YLu3Pt4Sb4 (P-43m)

This crystal was derived from YPtSb (F-43m) by replacing 75% of the Y by Lu in an ordered pattern.

VASP relaxed the cell in PBEsol, with PBE PAW potentials (Y_sv, Sb, Lu, Pt), a 500 eV cutoff, Gaussian smearing of 0.02 eV. A copy was also relaxed with LDA (GPAW).

Computing times, on virtual CPUs of a shared Intel Xeon server
Method | k-points | One run
PBEsol (VASP) | 4×4×4 | not given
LDA (GPAW) | 4×4×4 | 3.4 min on 4 CPUs
One run is the wall time to compute the 12-atom cell from scratch, at fixed geometry with those k-points, plus any analysis of its bands, orbitals and charges, which differs between methods.

Spin-orbit coupling is left out of the properties listed below, though the crystal holds Pt. The thermal expansion is from quasi-harmonic theory to first order, for the perfect crystal. Against 85 measured crystals, PBEsol's mean coefficient was typically 8% off in insulators and 12% in metals, mostly too low, and one time in ten a quarter off or more. The phonons were computed in supercells, with k-meshes of their own. The heat capacity is that of harmonic phonons and any free electrons at the static lattice, with the work of expansion. Against 97 measured crystals, PBEsol's heat capacity was typically 1.5% off, and one time in ten 5% or more.

Band gap (eV): PBEsol gives 0.06, LDA gives 0.19
Formation energy (eV/atom): PBEsol gives −1.192
Volume per atom (Å³): PBEsol gives 22.60, LDA gives 21.94
Mean linear thermal expansion coefficient at 300 K (10⁻⁶/K): PBEsol gives 9.20
Heat capacity at constant pressure at 300 K (J/(K·mol of atoms)): PBEsol gives 24.5

The PBEsol gap is so narrow that the bands may be crossed or inverted.

At 0 K, PBEsol finds no imaginary vibration at the zone centre.

The crystal is cubic, P-43m (No. 215), with a = 6.473 Å. Its sites are Lu 3c (0, 1/2, 1/2); Y 1a (0, 0, 0); Sb 3d (0, 0, 1/2), 1b (1/2, 1/2, 1/2); Pt 4e (0.252, 0.252, 0.748).